Relaxed structures: BaCaAg2Zn2

In BaCaAg2Zn2, every Ag atom was replaced by Li, Cu or Au. Each began in the structure of BaCaAg2Zn2, and the atoms and the lattice relaxed within its symmetry.

BaCaAg2Zn2 (P-3m1), relaxed in LDA (GPAW):
{"group": "P-3m1", "cell": {"a": 4.588, "c": 7.649}, "sites": [["Ag", "2d", "1/3", "2/3", 0.3043], ["Ba", "1a", 0, 0, 0], ["Ca", "1b", 0, 0, 0.5], ["Zn", "2d", "1/3", "2/3", 0.6947]]}

BaCaAg2Zn2 (P-3m1), relaxed in MS-B86bl (VASP):
{"group": "P-3m1", "cell": {"a": 4.669, "c": 8.339}, "sites": [["Ag", "2d", "1/3", "2/3", 0.2944], ["Ba", "1a", 0, 0, 0], ["Ca", "1b", 0, 0, 0.5], ["Zn", "2d", "1/3", "2/3", 0.7067]]}

BaCaAg2Zn2 (P-3m1), relaxed in optB88-vdW (SIESTA):
{"group": "P-3m1", "cell": {"a": 4.676, "c": 7.826}, "sites": [["Ag", "2d", "1/3", "2/3", 0.2978], ["Ba", "1a", 0, 0, 0], ["Ca", "1b", 0, 0, 0.5], ["Zn", "2d", "1/3", "2/3", 0.7017]]}

BaCaLi2Zn2 (P-3m1), relaxed in PBEsol (our DFT code):
{"group": "P-3m1", "cell": {"a": 4.883, "c": 7.575}, "sites": [["Ba", "1a", 0, 0, 0], ["Ca", "1b", 0, 0, 0.5], ["Li", "2d", "1/3", "2/3", 0.3129], ["Zn", "2d", "1/3", "2/3", 0.689]]}

BaCaLi2Zn2 (P-3m1), relaxed in LDA (GPAW):
{"group": "P-3m1", "cell": {"a": 4.813, "c": 7.351}, "sites": [["Ba", "1a", 0, 0, 0], ["Ca", "1b", 0, 0, 0.5], ["Li", "2d", "1/3", "2/3", 0.3136], ["Zn", "2d", "1/3", "2/3", 0.6881]]}

BaCaLi2Zn2 (P-3m1), relaxed in r2SCAN+SOC (our DFT code):
{"group": "P-3m1", "cell": {"a": 4.943, "c": 7.792}, "sites": [["Ba", "1a", 0, 0, 0], ["Ca", "1b", 0, 0, 0.5], ["Li", "2d", "1/3", "2/3", 0.3211], ["Zn", "2d", "1/3", "2/3", 0.6859]]}

BaCaLi2Zn2 (P-3m1), relaxed in MS-B86bl (VASP):
{"group": "P-3m1", "cell": {"a": 4.972, "c": 8.019}, "sites": [["Ba", "1a", 0, 0, 0], ["Ca", "1b", 0, 0, 0.5], ["Li", "2d", "1/3", "2/3", 0.3139], ["Zn", "2d", "1/3", "2/3", 0.6876]]}

BaCaLi2Zn2 (P-3m1), relaxed in HSE06 (our DFT code):
{"group": "P-3m1", "cell": {"a": 4.984, "c": 7.988}, "sites": [["Ba", "1a", 0, 0, 0], ["Ca", "1b", 0, 0, 0.5], ["Li", "2d", "1/3", "2/3", 0.3184], ["Zn", "2d", "1/3", "2/3", 0.6866]]}

BaCaCu2Zn2 (P-3m1), relaxed in PBEsol (our DFT code):
{"group": "P-3m1", "cell": {"a": 4.404, "c": 7.916}, "sites": [["Ba", "1a", 0, 0, 0], ["Ca", "1b", 0, 0, 0.5], ["Cu", "2d", "1/3", "2/3", 0.2991], ["Zn", "2d", "1/3", "2/3", 0.7023]]}

BaCaCu2Zn2 (P-3m1), relaxed in LDA (GPAW):
{"group": "P-3m1", "cell": {"a": 4.344, "c": 7.786}, "sites": [["Ba", "1a", 0, 0, 0], ["Ca", "1b", 0, 0, 0.5], ["Cu", "2d", "1/3", "2/3", 0.3011], ["Zn", "2d", "1/3", "2/3", 0.7007]]}

BaCaCu2Zn2 (P-3m1), relaxed in r2SCAN+SOC (our DFT code):
{"group": "P-3m1", "cell": {"a": 4.418, "c": 8.197}, "sites": [["Ba", "1a", 0, 0, 0], ["Ca", "1b", 0, 0, 0.5], ["Cu", "2d", "1/3", "2/3", 0.2968], ["Zn", "2d", "1/3", "2/3", 0.7045]]}

BaCaCu2Zn2 (P-3m1), relaxed in MS-B86bl (VASP):
{"group": "P-3m1", "cell": {"a": 4.421, "c": 8.425}, "sites": [["Ba", "1a", 0, 0, 0], ["Ca", "1b", 0, 0, 0.5], ["Cu", "2d", "1/3", "2/3", 0.2882], ["Zn", "2d", "1/3", "2/3", 0.7138]]}

BaCaCu2Zn2 (P-3m1), relaxed in HSE06 (our DFT code):
{"group": "P-3m1", "cell": {"a": 4.598, "c": 7.931}, "sites": [["Ba", "1a", 0, 0, 0], ["Ca", "1b", 0, 0, 0.5], ["Cu", "2d", "1/3", "2/3", 0.3086], ["Zn", "2d", "1/3", "2/3", 0.6938]]}

BaCaAu2Zn2 (P-3m1), relaxed in PBEsol (our DFT code):
{"group": "P-3m1", "cell": {"a": 4.576, "c": 7.831}, "sites": [["Au", "2d", "1/3", "2/3", 0.297], ["Ba", "1a", 0, 0, 0], ["Ca", "1b", 0, 0, 0.5], ["Zn", "2d", "1/3", "2/3", 0.6986]]}

BaCaAu2Zn2 (P-3m1), relaxed in LDA (GPAW):
{"group": "P-3m1", "cell": {"a": 4.536, "c": 7.674}, "sites": [["Au", "2d", "1/3", "2/3", 0.2995], ["Ba", "1a", 0, 0, 0], ["Ca", "1b", 0, 0, 0.5], ["Zn", "2d", "1/3", "2/3", 0.6953]]}

BaCaAu2Zn2 (P-3m1), relaxed in r2SCAN+SOC (our DFT code):
{"group": "P-3m1", "cell": {"a": 4.563, "c": 8.132}, "sites": [["Au", "2d", "1/3", "2/3", 0.2938], ["Ba", "1a", 0, 0, 0], ["Ca", "1b", 0, 0, 0.5], ["Zn", "2d", "1/3", "2/3", 0.7027]]}

BaCaAu2Zn2 (P-3m1), relaxed in MS-B86bl (VASP):
{"group": "P-3m1", "cell": {"a": 4.596, "c": 8.218}, "sites": [["Au", "2d", "1/3", "2/3", 0.2924], ["Ba", "1a", 0, 0, 0], ["Ca", "1b", 0, 0, 0.5], ["Zn", "2d", "1/3", "2/3", 0.7035]]}

BaCaAu2Zn2 (P-3m1), relaxed in HSE06 (our DFT code):
{"group": "P-3m1", "cell": {"a": 4.693, "c": 7.958}, "sites": [["Au", "2d", "1/3", "2/3", 0.3003], ["Ba", "1a", 0, 0, 0], ["Ca", "1b", 0, 0, 0.5], ["Zn", "2d", "1/3", "2/3", 0.6965]]}

BaCaAu2Zn2 (P-3m1), relaxed in optB88-vdW (SIESTA):
{"group": "P-3m1", "cell": {"a": 4.609, "c": 7.854}, "sites": [["Au", "2d", "1/3", "2/3", 0.2937], ["Ba", "1a", 0, 0, 0], ["Ca", "1b", 0, 0, 0.5], ["Zn", "2d", "1/3", "2/3", 0.7005]]}

BaCaCu2Zn2 (P-3m1), held on the lattice of BaCaAg2Zn2, relaxed in r2SCAN (our DFT code):
{"group": "P-3m1", "cell": {"a": 4.661, "c": 8.135}, "sites": [["Ba", "1a", 0, 0, 0], ["Ca", "1b", 0, 0, 0.5], ["Cu", "2d", "1/3", "2/3", 0.3213], ["Zn", "2d", "1/3", "2/3", 0.6831]]}

BaCaCu2Zn2 (P-3m1), held on the lattice of BaCaAg2Zn2, relaxed in PBEsol (our DFT code):
{"group": "P-3m1", "cell": {"a": 4.657, "c": 7.776}, "sites": [["Ba", "1a", 0, 0, 0], ["Ca", "1b", 0, 0, 0.5], ["Cu", "2d", "1/3", "2/3", 0.3256], ["Zn", "2d", "1/3", "2/3", 0.6788]]}

BaCaCu2Zn2 (P-3m1), held on the lattice of BaCaAg2Zn2, relaxed in LDA (GPAW):
{"group": "P-3m1", "cell": {"a": 4.587, "c": 7.649}, "sites": [["Ba", "1a", 0, 0, 0], ["Ca", "1b", 0, 0, 0.5], ["Cu", "2d", "1/3", "2/3", 0.326], ["Zn", "2d", "1/3", "2/3", 0.6786]]}

BaCaCu2Zn2 (P-3m1), held on the lattice of BaCaAg2Zn2, relaxed in r2SCAN+SOC (our DFT code):
{"group": "P-3m1", "cell": {"a": 4.663, "c": 8.117}, "sites": [["Ba", "1a", 0, 0, 0], ["Ca", "1b", 0, 0, 0.5], ["Cu", "2d", "1/3", "2/3", 0.3221], ["Zn", "2d", "1/3", "2/3", 0.6824]]}

BaCaCu2Zn2 (P-3m1), held on the lattice of BaCaAg2Zn2, relaxed in HSE06 (our DFT code):
{"group": "P-3m1", "cell": {"a": 4.785, "c": 8.01}, "sites": [["Ba", "1a", 0, 0, 0], ["Ca", "1b", 0, 0, 0.5], ["Cu", "2d", "1/3", "2/3", 0.3203], ["Zn", "2d", "1/3", "2/3", 0.684]]}
